Rb3AuI2 (I4/mmm)

The starting structure is a calculated one from the Alexandria database (agm005652596).

Method
r2SCAN: meta-GGA DFT (our DFT code), gave the structure
HSE06: hybrid DFT (our DFT code), relaxed for itself
PBEsol: plane-wave DFT (VASP), relaxed for itself
HISS+SOC: hybrid DFT (our DFT code), relaxed for itself

Computing times, on virtual CPUs of a shared AMD EPYC server
Method | k-points | One run
r2SCAN (our DFT code) | 5×5×5 | 43 s on 1 CPU
PBEsol (VASP) | 5×5×5 | not given
r2SCAN+D3(BJ) (our DFT code) | 5×5×5 | 28 s on 1 CPU
r2SCAN-L (VASP) | 5×5×5 | not given
HSE06 (our DFT code) | 3×3×3 | 50 s on 1 CPU
HISS+SOC (our DFT code) | 3×3×3 | 2.3 min on 4 CPUs
One run is the wall time to compute the 6-atom cell from scratch, at fixed geometry with those k-points, plus any analysis of its bands, orbitals and charges, which differs between methods. Semilocal runs correct the energies, forces and stresses of HSE06 (our DFT code) and HISS+SOC (our DFT code) for a coarse k-mesh, and a single run's time leaves them out.

The formation energy's elemental references include the I2 molecule. HISS is a doubly range-separated hybrid on PBE, with exact exchange only at middle range. The HSE06 k-mesh is coarse, which can put its gap about 0.05 eV off.

Structure
The crystal is tetragonal (I4/mmm). Its primitive cell in extended XYZ format, in Å:
6
Lattice="0 -5.1532 0 -5.1532 0 0 2.5766 -2.5766 -10.8896" pbc="T T T"
Rb 0 0 0
Rb -2.577 -2.577 -3.534
Rb 0 -5.153 -7.356
I -2.577 -2.577 -7.249
I 0 -5.153 -3.64
Au -2.577 -2.577 0

Properties
Property | r2SCAN | HSE06 | PBEsol | HISS+SOC
Band gap (eV) | 3.34 | 3.51 | 3.00 | 3.49
Formation energy (eV/atom) | −1.308 | −1.202 | −1.101 | n/a
Volume per atom (Å³) | 48.20 | 49.90 | 46.32 | 49.10
Bulk modulus (GPa) | n/a | 10 | 11 | 10
Harmonic-mean electron mass (m_e) | 0.606 | 0.579 | 0.582 | 0.577
Harmonic-mean hole mass (m_e) | n/a | n/a | 1.82 | n/a
Long-wavelength refractive index | 1.71 | n/a | 1.77 | n/a
Shear modulus (GPa) | n/a | 5 | 5 | 5

In r2SCAN the gap is direct; the valence edge is mainly Au s; the conduction edge is mainly Rb s. LDA in our DFT code disagrees on the volume per atom, giving 42.43 Å³.

Stability
At 0 K, r2SCAN finds a vibration that is very soft or unstable, though local-orbital rev-vdW-DF2 in the program CP2K finds no imaginary vibration at the zone centre.